Relaxed structures: Mo6RuNi

In Mo6RuNi, every Ru atom was replaced by Rh or Ag. Each began in the structure of Mo6RuNi, and the atoms and the lattice relaxed within its symmetry.

Mo6RuNi (Pm-3), relaxed in r2SCAN (our DFT code):
{"group": "Pm-3", "cell": {"a": 4.913}, "sites": [["Mo", "6f", 0, 0.5, 0.2485], ["Ni", "1a", 0, 0, 0], ["Ru", "1b", 0.5, 0.5, 0.5]]}

Mo6RuNi (Pm-3), relaxed in rev-vdW-DF2 (VASP):
{"group": "Pm-3", "cell": {"a": 4.915}, "sites": [["Mo", "6f", 0, 0.5, 0.2487], ["Ni", "1a", 0, 0, 0], ["Ru", "1b", 0.5, 0.5, 0.5]]}

Mo6RuNi (Pm-3), relaxed in MS1 (VASP):
{"group": "Pm-3", "cell": {"a": 4.905}, "sites": [["Mo", "6f", 0, 0.5, 0.2489], ["Ni", "1a", 0, 0, 0], ["Ru", "1b", 0.5, 0.5, 0.5]]}

Mo6RuNi (Pm-3), relaxed in HSE06 (our DFT code):
{"group": "Pm-3", "cell": {"a": 4.887}, "sites": [["Mo", "6f", 0, 0.5, 0.2504], ["Ni", "1a", 0, 0, 0], ["Ru", "1b", 0.5, 0.5, 0.5]]}

Mo6RhNi (Pm-3), relaxed in rev-vdW-DF2 (VASP):
{"group": "Pm-3", "cell": {"a": 4.912}, "sites": [["Mo", "6f", 0, 0.5, 0.2473], ["Ni", "1a", 0, 0, 0], ["Rh", "1b", 0.5, 0.5, 0.5]]}

Mo6RhNi (Pm-3), relaxed in MS1 (VASP):
{"group": "Pm-3", "cell": {"a": 4.901}, "sites": [["Mo", "6f", 0, 0.5, 0.2475], ["Ni", "1a", 0, 0, 0], ["Rh", "1b", 0.5, 0.5, 0.5]]}

Mo6AgNi (Pm-3), relaxed in r2SCAN (our DFT code):
{"group": "Pm-3", "cell": {"a": 4.943}, "sites": [["Ag", "1b", 0.5, 0.5, 0.5], ["Mo", "6f", 0, 0.5, 0.2412], ["Ni", "1a", 0, 0, 0]]}

Mo6AgNi (Pm-3), relaxed in PBEsol (our DFT code):
{"group": "Pm-3", "cell": {"a": 4.912}, "sites": [["Ag", "1b", 0.5, 0.5, 0.5], ["Mo", "6f", 0, 0.5, 0.2433], ["Ni", "1a", 0, 0, 0]]}

Mo6AgNi (Pm-3), relaxed in rev-vdW-DF2 (VASP):
{"group": "Pm-3", "cell": {"a": 4.944}, "sites": [["Ag", "1b", 0.5, 0.5, 0.5], ["Mo", "6f", 0, 0.5, 0.2432], ["Ni", "1a", 0, 0, 0]]}

Mo6AgNi (Pm-3), relaxed in MS1 (VASP):
{"group": "Pm-3", "cell": {"a": 4.932}, "sites": [["Ag", "1b", 0.5, 0.5, 0.5], ["Mo", "6f", 0, 0.5, 0.2431], ["Ni", "1a", 0, 0, 0]]}

Mo6AgNi (Pm-3), relaxed in HSE06 (our DFT code):
{"group": "Pm-3", "cell": {"a": 4.92}, "sites": [["Ag", "1b", 0.5, 0.5, 0.5], ["Mo", "6f", 0, 0.5, 0.2396], ["Ni", "1a", 0, 0, 0]]}
